Computed properties of Li5PS (P4/mmm)

The starting structure is a calculated one from the Alexandria database (agm002157135).

Structure relaxed by r2SCAN in the program VASP. Also run on that structure: the hybrid HSE06 (Quantum ESPRESSO).

Computing times, on virtual CPUs of a shared Intel Xeon server
Method | k-points | One run
r2SCAN (VASP) | 7×7×5 | not given
rSCAN (GPAW) | 7×7×5 | 76 s on 2 CPUs
HSE06 (Quantum ESPRESSO) | 4×4×3 | not given
DD-r2SCANH (VASP) | 4×4×3 | not given
One run is the wall time to compute the 7-atom cell from scratch, at fixed geometry with those k-points, plus any analysis of its bands, orbitals and charges, which differs between methods. One run of DD-r2SCANH (VASP) leaves out the run for its permittivity.

The formation energy's elemental references include orthorhombic P and the S8 molecule. A mobility here is the drift mobility that phonons alone allow, with no impurities, defects or alloy disorder; a Hall mobility can be 0.6 to 2 times that. It is from the Boltzmann equation at the r2SCAN geometry, with bands fitted to a separate HSE06 run and spin–orbit coupling added. The phonons and couplings are PBEsol's, as the program for them takes no meta-GGA. The phonons are adjusted to match the speeds of sound and zone-centre vibrations of r2SCAN (VASP), and PBEsol's permittivity is lowered by a rule tuned to measured ones. In tests with r2SCAN the mobility was 0.7 to 1.2 times the highest measured one for the purest crystals (Si, Ge, GaAs and InP). Across 33 crystals this ratio was typically 1.3, as it was with PBEsol, and between 0.8 and 5 in four cases out of five. A change of under about 10% can be numerical.

{"space_group": "P4/mmm (No. 123)", "abc_angstrom": [4.054, 4.054, 5.965], "angles": [90, 90, 90], "sites": [["Li", "1a", 0, 0, 0], ["Li", "4i", 0, 0.5, 0.2702], ["P", "1c", 0.5, 0.5, 0], ["S", "1b", 0, 0, 0.5]]}

At 0 K, r2SCAN finds no imaginary vibration at the zone centre.

Band gap (eV): r2SCAN gives 1.95, HSE06 gives 2.15
Formation energy (eV/atom): r2SCAN gives −1.081
Volume per atom (Å³): r2SCAN gives 14.00
Electron mobility at 300 K (mean over directions), in cm²/(V s): r2SCAN gives 74

In r2SCAN the gap is indirect; the valence edge is mainly P p; the conduction edge is mainly Li s and S s. Local-orbital PBEsol in the program SIESTA disagrees on the band gap, giving 1.31 eV. The hybrid DD-r2SCANH in the program VASP disagrees on the band gap, giving 2.77 eV.

A sample of this composition has been made, with a cell that fits Fm-3m (Szczuka et al., 2022).